Relaxed structures: NbCl2BrI

One point defect at a time was put into NbCl2BrI: Br vacancy; I vacancy; Cu interstitial. The perfect cell has 30 atoms. Its lattice was held, and the atoms relaxed.

NbCl2BrI (Immm), relaxed in r2SCAN+rVV10:
{"group": "Immm", "cell": {"a": 7.348, "b": 8.095, "c": 9.604}, "sites": [["Br", "4j", 0, 0.5, 0.284], ["Cl", "8n", 0.2361, 0.2152, 0.5], ["I", "4i", 0, 0, 0.2029], ["Nb", "4e", 0.2074, 0.5, 0.5]]}

A neutral Br vacancy in NbCl2BrI (Immm), 30-atom cell, spin-polarized, relaxed in r2SCAN+D3(BJ):
{"group": "Imm2", "cell": {"a": 8.125, "b": 22.069, "c": 9.648}, "sites": [["Br", "2a", 0, 0, 0.7957], ["Br", "4d", 0, 0.3347, 0.2191], ["Br", "4d", 0, 0.3374, 0.7826], ["Cl", "8e", 0.2145, 0.0876, 0.5015], ["Cl", "8e", 0.2161, 0.2447, 0.492], ["Cl", "8e", 0.2276, 0.4257, 0.5203], ["I", "2b", 0, 0.5, 0.2077], ["I", "2b", 0, 0.5, 0.8037], ["I", "4d", 0, 0.1713, 0.2021], ["I", "4d", 0, 0.1744, 0.7766], ["Nb", "4d", 0, 0.0917, 0.9759], ["Nb", "4d", 0, 0.27, 0.9988], ["Nb", "4d", 0, 0.4034, 0.003]]}

A neutral Br vacancy in NbCl2BrI (Immm), 30-atom cell, spin-polarized, relaxed in rVV10 (doubtful):
{"group": "Imm2", "cell": {"a": 8.119, "b": 22.352, "c": 9.519}, "sites": [["Br", "2b", 0, 0.5, 0.7888], ["Br", "4d", 0, 0.1631, 0.7773], ["Br", "4d", 0, 0.1657, 0.226], ["Cl", "8e", 0.2113, 0.4125, 0.5012], ["Cl", "8e", 0.213, 0.2547, 0.4932], ["Cl", "8e", 0.2238, 0.074, 0.5188], ["I", "2a", 0, 0, 0.2134], ["I", "2a", 0, 0, 0.8001], ["I", "4d", 0, 0.326, 0.772], ["I", "4d", 0, 0.3299, 0.2079], ["Nb", "4d", 0, 0.0968, 0.0038], ["Nb", "4d", 0, 0.2309, 0.9994], ["Nb", "4d", 0, 0.409, 0.9753]]}

A neutral Br vacancy in NbCl2BrI (Immm), 30-atom cell, spin-polarized, relaxed in r2SCAN+rVV10:
{"group": "Imm2", "cell": {"a": 8.095, "b": 22.045, "c": 9.604}, "sites": [["Br", "2b", 0, 0.5, 0.2059], ["Br", "4d", 0, 0.1627, 0.2181], ["Br", "4d", 0, 0.1654, 0.7796], ["Cl", "8e", 0.2134, 0.4124, 0.4984], ["Cl", "8e", 0.215, 0.255, 0.5077], ["Cl", "8e", 0.226, 0.0744, 0.4805], ["I", "2a", 0, 0, 0.1968], ["I", "2a", 0, 0, 0.7912], ["I", "4d", 0, 0.3256, 0.2243], ["I", "4d", 0, 0.329, 0.7966], ["Nb", "4d", 0, 0.0967, 0.9967], ["Nb", "4d", 0, 0.2303, 0.001], ["Nb", "4d", 0, 0.4085, 0.0243]]}

A neutral I vacancy in NbCl2BrI (Immm), 30-atom cell, spin-polarized, relaxed in r2SCAN+D3(BJ):
{"group": "Imm2", "cell": {"a": 8.125, "b": 22.069, "c": 9.648}, "sites": [["Br", "2a", 0, 0, 0.2149], ["Br", "2a", 0, 0, 0.786], ["Br", "4d", 0, 0.3309, 0.7719], ["Br", "4d", 0, 0.3321, 0.2089], ["Cl", "8e", 0.2134, 0.2426, 0.4932], ["Cl", "8e", 0.2157, 0.4223, 0.4942], ["Cl", "8e", 0.2364, 0.077, 0.536], ["I", "2b", 0, 0.5, 0.7943], ["I", "4d", 0, 0.1659, 0.7955], ["I", "4d", 0, 0.1664, 0.1986], ["Nb", "4d", 0, 0.0694, 0.9994], ["Nb", "4d", 0, 0.263, 0.9936], ["Nb", "4d", 0, 0.395, 0.9839]]}

A neutral I vacancy in NbCl2BrI (Immm), 30-atom cell, spin-polarized, relaxed in rVV10:
{"group": "Imm2", "cell": {"a": 8.119, "b": 22.352, "c": 9.519}, "sites": [["Br", "2b", 0, 0.5, 0.2232], ["Br", "2b", 0, 0.5, 0.7817], ["Br", "4d", 0, 0.1671, 0.2146], ["Br", "4d", 0, 0.169, 0.7659], ["Cl", "8e", 0.2104, 0.2567, 0.4945], ["Cl", "8e", 0.2123, 0.0776, 0.4942], ["Cl", "8e", 0.2326, 0.4233, 0.5339], ["I", "2a", 0, 0, 0.7874], ["I", "4d", 0, 0.3337, 0.2055], ["I", "4d", 0, 0.3341, 0.7909], ["Nb", "4d", 0, 0.1045, 0.9826], ["Nb", "4d", 0, 0.2371, 0.9942], ["Nb", "4d", 0, 0.4306, 0.0012]]}

A neutral I vacancy in NbCl2BrI (Immm), 30-atom cell, spin-polarized, relaxed in r2SCAN+rVV10:
{"group": "Imm2", "cell": {"a": 8.095, "b": 22.045, "c": 9.604}, "sites": [["Br", "2b", 0, 0.5, 0.2145], ["Br", "2b", 0, 0.5, 0.7834], ["Br", "4d", 0, 0.1677, 0.7901], ["Br", "4d", 0, 0.1692, 0.2293], ["Cl", "8e", 0.2123, 0.2572, 0.5063], ["Cl", "8e", 0.2146, 0.0778, 0.5056], ["Cl", "8e", 0.2348, 0.4228, 0.4651], ["I", "2a", 0, 0, 0.2072], ["I", "4d", 0, 0.3336, 0.7999], ["I", "4d", 0, 0.3341, 0.2052], ["Nb", "4d", 0, 0.105, 0.0165], ["Nb", "4d", 0, 0.237, 0.0063], ["Nb", "4d", 0, 0.4307, 0.9999]]}

A neutral Cu interstitial in NbCl2BrI (Immm), 30-atom cell, spin-polarized, relaxed in r2SCAN+D3(BJ):
31
Lattice="0 -8.125 0 0 0 9.6484 -11.0345 -4.0625 -4.8242" pbc="T T T"
I -11.003 -4.165 -2.914
Br -7.356 -4.112 -2.741
I -7.356 -8.177 -1.959
Nb -9.561 -8.19 -0.06
Nb -5.152 -8.19 -0.06
Cl -9.266 -10.48 0.027
Nb -2.11 -8.205 -0.035
Cl -9.311 -5.889 -0.007
Cl -5.402 -5.889 -0.007
Cl -1.934 -5.896 -0.035
Cl -5.447 -2.355 0.027
Cl -1.956 -2.39 -0.048
I -7.356 -8.071 1.917
Br -3.651 -8.193 2.03
Br -7.356 -4.198 2.615
Br -0.03 -4.134 2.707
I -11 -4.138 2.854
I -3.712 -4.138 2.854
Cu -7.356 -10.04 3.522
Cl -9.047 -6.483 4.794
Cl -5.665 -6.483 4.794
Cl -1.722 -6.452 4.777
Nb -8.814 -4.178 4.796
Nb -5.899 -4.178 4.796
Nb -1.568 -4.142 4.789
Cl -1.744 -1.833 4.789
Cl -9.178 -9.891 4.854
Cl -5.535 -9.891 4.854
I -3.71 -4.165 6.735
Br -0.027 -4.131 6.854
Br -3.648 -8.197 7.532

A neutral Cu interstitial in NbCl2BrI (Immm), 30-atom cell, spin-polarized, relaxed in rVV10:
31
Lattice="0 -8.1185 0 0 0 9.5194 -11.176 -4.0593 -4.7597" pbc="T T T"
I -11.153 -4.174 -2.813
Br -7.451 -4.112 -2.65
I -7.451 -8.161 -1.996
Nb -9.691 -8.173 -0.075
Nb -5.21 -8.173 -0.075
Cl -9.38 -10.489 0.02
Nb -2.149 -8.201 -0.035
Cl -1.939 -5.867 -0.033
Cl -9.445 -5.843 -0.028
Cl -5.457 -5.843 -0.028
Cl -5.521 -2.37 0.02
Cl -1.979 -2.419 -0.047
I -7.451 -8.01 1.912
Br -3.706 -8.181 2.06
Br -7.451 -4.218 2.537
Br -0.038 -4.127 2.599
I -11.14 -4.143 2.766
I -3.762 -4.143 2.766
Cu -7.451 -10.026 3.497
Cl -9.177 -6.509 4.744
Cl -5.724 -6.509 4.744
Cl -1.746 -6.478 4.712
Nb -8.957 -4.186 4.742
Nb -5.944 -4.186 4.742
Nb -1.577 -4.142 4.724
Cl -1.786 -1.808 4.727
Cl -9.327 -9.877 4.816
Cl -5.574 -9.877 4.816
I -3.749 -4.174 6.706
Br -0.019 -4.121 6.82
Br -3.687 -8.187 7.359

A neutral Cu interstitial in NbCl2BrI (Immm), 30-atom cell, spin-polarized, relaxed in r2SCAN+rVV10:
31
Lattice="0 -8.0948 0 0 0 9.6039 -11.0224 -4.0474 -4.8019" pbc="T T T"
I -10.992 -4.151 -2.888
Br -7.348 -4.098 -2.715
I -7.348 -8.145 -1.962
Nb -9.55 -8.156 -0.063
Nb -5.146 -8.156 -0.063
Cl -9.252 -10.448 0.027
Nb -2.109 -8.174 -0.034
Cl -9.302 -5.854 -0.013
Cl -5.395 -5.854 -0.013
Cl -1.928 -5.865 -0.034
Cl -5.444 -2.353 0.027
Cl -1.952 -2.39 -0.047
I -7.348 -8.031 1.912
Br -3.649 -8.161 2.03
Br -7.348 -4.189 2.594
Br -0.032 -4.118 2.683
I -10.987 -4.124 2.832
I -3.709 -4.124 2.832
Cu -7.348 -10.008 3.506
Cl -9.171 -9.85 4.835
Cl -5.525 -9.85 4.835
Cl -9.041 -6.47 4.774
Cl -5.655 -6.47 4.774
Cl -1.722 -6.437 4.755
Nb -8.805 -4.165 4.777
Nb -5.891 -4.165 4.777
Nb -1.565 -4.127 4.767
Cl -1.746 -1.817 4.768
I -3.704 -4.151 6.716
Br -0.025 -4.114 6.832
Br -3.643 -8.166 7.485
